Relaxed structures: TaNbAl6

One point defect at a time was put into TaNbAl6: Al vacancy (site 1 of 3); Ta-on-Al antisite (site 2 of 3); Nb-on-Ta antisite. The perfect cell has 32 atoms. Its lattice was held, and the atoms relaxed.

A neutral Al vacancy (site 1 of 3) in TaNbAl6 (Cmmm), 32-atom cell, relaxed in PBEsol:
{"group": "Fmmm", "cell": {"a": 10.821, "b": 10.821, "c": 17.07}, "sites": [["Al", "4a", 0, 0, 0], ["Al", "8c", 0, 0.25, 0.25], ["Al", "8d", 0.25, 0, 0.25], ["Al", "8e", 0.25, 0.25, 0], ["Al", "32p", 0.1232, 0.1234, 0.3783], ["Al", "32p", 0.1255, 0.1255, 0.1248], ["Nb", "8f", 0.25, 0.25, 0.25], ["Nb", "8g", 0.247, 0, 0], ["Ta", "8h", 0, 0.247, 0], ["Ta", "8i", 0, 0, 0.2515]]}

A neutral Ta-on-Al antisite (site 2 of 3) in TaNbAl6 (Cmmm), 32-atom cell, relaxed in PBEsol:
32
Lattice="-5.4107 0 -5.4106 5.4107 0 -5.4106 0 -8.5348 5.4106" pbc="T T T"
Al -1.353 -2.134 -6.763
Al 1.325 -2.133 -6.761
Ta -0.004 -8.505 -5.417
Ta -2.711 -4.252 -5.404
Al 0.003 -4.294 -5.406
Ta 0.006 -0.015 -5.404
Al -1.393 -6.4 -4.06
Ta 1.353 -6.401 -4.06
Al -4.058 -2.145 -4.06
Al -1.353 -2.134 -4.086
Al 1.353 -2.122 -4.06
Al 4.058 -2.134 -4.03
Al 0.005 -8.507 -2.709
Nb 2.717 -8.509 -2.697
Nb -5.403 -4.25 -2.712
Al -2.718 -4.271 -2.717
Nb -0.012 -4.294 -2.697
Al 2.7 -4.295 -2.709
Nb 2.698 -0.017 -2.712
Al -4.058 -6.401 -1.394
Al -1.352 -6.446 -1.352
Al 4.058 -6.356 -1.352
Al -1.353 -2.134 -1.353
Al 1.353 -6.401 -1.313
Al 1.38 -2.134 -1.35
Al -2.708 -8.508 0.004
Al 2.694 -8.534 0.012
Ta -2.702 -4.297 -0.006
Al 0.011 -4.268 0.012
Al -1.312 -6.402 1.35
Al 1.353 -6.401 1.352
Al 0.013 -8.531 2.693

A neutral Nb-on-Ta antisite in TaNbAl6 (Cmmm), 32-atom cell, relaxed in PBEsol:
{"group": "Fmmm", "cell": {"a": 10.821, "b": 10.821, "c": 17.07}, "sites": [["Al", "8f", 0.25, 0.25, 0.25], ["Al", "8g", 0.2497, 0, 0], ["Al", "8h", 0, 0.2497, 0], ["Al", "8i", 0, 0, 0.2499], ["Al", "32p", 0.1248, 0.1249, 0.375], ["Al", "32p", 0.125, 0.1251, 0.1252], ["Nb", "4a", 0, 0, 0], ["Nb", "8d", 0.25, 0, 0.25], ["Nb", "8e", 0.25, 0.25, 0], ["Ta", "4b", 0, 0, 0.5], ["Ta", "8c", 0, 0.25, 0.25]]}
